Relaxed structures: RbKTiCl6

One point defect at a time was put into RbKTiCl6: K-on-Rb antisite; Rb interstitial. The perfect cell has 36 atoms. Its lattice was held, and the atoms relaxed.

A neutral K-on-Rb antisite in RbKTiCl6 (F-43m), 36-atom cell, relaxed in PBEsol (GPAW):
{"group": "P-43m", "cell": {"a": 9.782}, "sites": [["Cl", "12i", 0.0122, 0.2511, 0.2511], ["Cl", "12i", 0.2516, 0.2516, 0.49], ["K", "1a", 0, 0, 0], ["K", "1b", 0.5, 0.5, 0.5], ["K", "3c", 0, 0.5, 0.5], ["Rb", "3d", 0, 0, 0.5], ["Ti", "4e", 0.2514, 0.2514, 0.2514]]}

A neutral Rb interstitial in RbKTiCl6 (F-43m), 36-atom cell, spin-polarized, relaxed in PBEsol (GPAW):
37
Lattice="9.7822 0 0 0 -9.7822 0 0 0 -9.7822" pbc="T T T"
Ti 0.076 -9.71 -9.714
Cl 9.518 -7.421 -9.736
Cl 5.137 -7.278 -9.707
Ti 4.808 -4.99 -9.683
Cl 2.379 -9.529 -9.596
Cl 4.508 -2.612 -9.594
Cl 0.402 -2.305 -9.612
Cl 2.507 -5.144 -9.529
Cl 9.561 -9.724 -7.417
Cl 5.137 -4.966 -7.395
Cl 5.098 -9.692 -7.296
Rb 2.416 -7.35 -7.323
K 7.341 -7.346 -7.327
Cl 9.518 -4.937 -7.252
K 2.422 -2.435 -7.31
Rb 7.314 -2.435 -7.329
Cl 2.501 -9.561 -5.113
Cl 2.379 -5.078 -5.144
Cl 4.543 -2.275 -5.095
Ti 4.816 -9.671 -5.002
Cl 5.098 -7.377 -4.981
Ti 0.076 -4.959 -4.964
Cl 0.327 -2.575 -5.018
Cl 9.561 -7.256 -4.949
Cl 7.122 -0.281 -4.61
Cl 7.56 -4.558 -4.507
Cl 4.543 -9.578 -2.617
Cl 0.402 -5.061 -2.586
K 2.422 -7.363 -2.457
Rb 7.314 -7.344 -2.456
Rb 2.482 -2.421 -2.471
Rb 5.968 -2.438 -2.453
K 8.865 -2.511 -2.38
Cl 0.327 -9.655 -2.317
Cl 4.508 -5.079 -2.279
Cl 7.118 -4.572 -0.319
Cl 7.56 -0.384 -0.333
